Sc3Fe4Si4 (Immm)

The starting structure is that of Sc3Ni4Ge4 (Immm), with Ni replaced by Fe, and Ge replaced by Si.

Method
VASP relaxed the atoms and the lattice in PBE, with PBE PAW potentials (Si, Sc_sv, Fe_pv), a 520 eV cutoff, Gaussian smearing of 0.1 eV and 7×4×2 k-points along the computed cell's own vectors. The spins are collinear and spin–orbit coupling is left out, so no moment has an orbital part. An atom's moment is the part within a sphere round it, so the atoms' moments needn't add up to the cell's. In a test, such moments on V to Ni lay typically 0.2 to 0.4 μB from measured ordered moments. In a test, a search of spin orders like the one below ended with antiparallel spins for three in four known antiferromagnets, and with parallel ones for seven in eight ferromagnets.

Computing times, on virtual CPUs of a shared server
Method | k-points | Work | Runs | Total CPU time
PBE (VASP) | 7×4×2 | 1 cell of 22 atoms, relaxed | 10 | 9.9 h
A total includes any relaxation, mostly from another method's geometry, and further runs for band edges, spin states, other properties or references, whose cells and meshes can differ.

The PBE formation energy is against the pure elements, each relaxed by the same method, and has no fitted corrections. In a test on known compounds, such values lay typically 0.05 eV per atom from measured enthalpies, and over 0.18 in one case of ten. It doesn't show whether the crystal is stable against other compounds.

Structure
The crystal is orthorhombic (Immm). Its 22-atom cell in POSCAR format:
Sc3Fe4Si4
1.0
-3.8853 0 0
0 6.5458 0
0 0 -12.6305
Si Sc Fe
8 6 8
Direct
0 0 0.2223
0.5 0.5 0.2777
0.5 0.3105 0
0.5 0.6895 0
0.5 0.5 0.7223
0 0 0.7777
0 0.8105 0.5
0 0.1895 0.5
0 0.5 0.1251
0.5 0 0.3749
0 0 0
0.5 0 0.6251
0 0.5 0.8749
0.5 0.5 0.5
0 0.3126 0.322
0.5 0.8126 0.178
0.5 0.1874 0.178
0 0.6874 0.322
0.5 0.8126 0.822
0 0.3126 0.678
0 0.6874 0.678
0.5 0.1874 0.822

Spin moments in μB, in the same order of atoms:
PBE: −0.06 −0.06 0.00 0.00 0.06 0.06 0.00 0.00 −0.11 −0.11 0.00 0.11 0.11 0.00 1.62 1.62 1.62 1.62 −1.62 −1.62 −1.62 −1.62

Results
Property | Method and value
Net spin moment of the 22-atom cell | PBE gives 0.00 μB
Formation energy | PBE gives −0.631 eV/atom
Volume | PBE gives 14.60 Å³ per atom

In PBE the state given has antiparallel spins that cancel, and no gap or one of under 0.1 eV. Its spins started with sizes of 3 μB on Fe. The cell was doubled to hold this order. The crystal was first relaxed from a start with parallel spins, and two other patterns of signs were then tried at that geometry. The lower lay 22 meV per atom of Fe below the first state, so it was relaxed in its turn and is the one given. The first had parallel spins, with a net moment of 10.82 μB for this cell. An order that wasn't tried may lie lower. The relaxation kept the symmetry of the atoms and their starting spins. Any distortions of under 0.02 Å were then averaged out.